Relaxed structures: Mn2AlB2

A uniaxial stress strained Mn2AlB2 along [100]. Positive strain is tensile. The atoms and the rest of the lattice relaxed, so that the only stress is the imposed one.

Mn2AlB2 (Cmmm), -0.8% uniaxial strain along [100], spin-polarized, relaxed in PBE:
{"group": "Cmmm", "cell": {"a": 2.868, "b": 11.125, "c": 2.835}, "sites": [["Al", "2a", 0, 0, 0], ["B", "4i", 0, 0.2057, 0], ["Mn", "4j", 0, 0.3542, 0.5]]}

Mn2AlB2 (Cmmm), -1.6% uniaxial strain along [100], spin-polarized, relaxed in PBE:
{"group": "Cmmm", "cell": {"a": 2.845, "b": 11.178, "c": 2.84}, "sites": [["Al", "2a", 0, 0, 0], ["B", "4i", 0, 0.2055, 0], ["Mn", "4j", 0, 0.3536, 0.5]]}

Mn2AlB2 (Cmmm), -2.4% uniaxial strain along [100], other dimensions held, spin-polarized, relaxed in PBE:
{"group": "Cmmm", "cell": {"a": 2.822, "b": 11.077, "c": 2.83}, "sites": [["Al", "2a", 0, 0, 0], ["B", "4i", 0, 0.2051, 0], ["Mn", "4j", 0, 0.3546, 0.5]]}
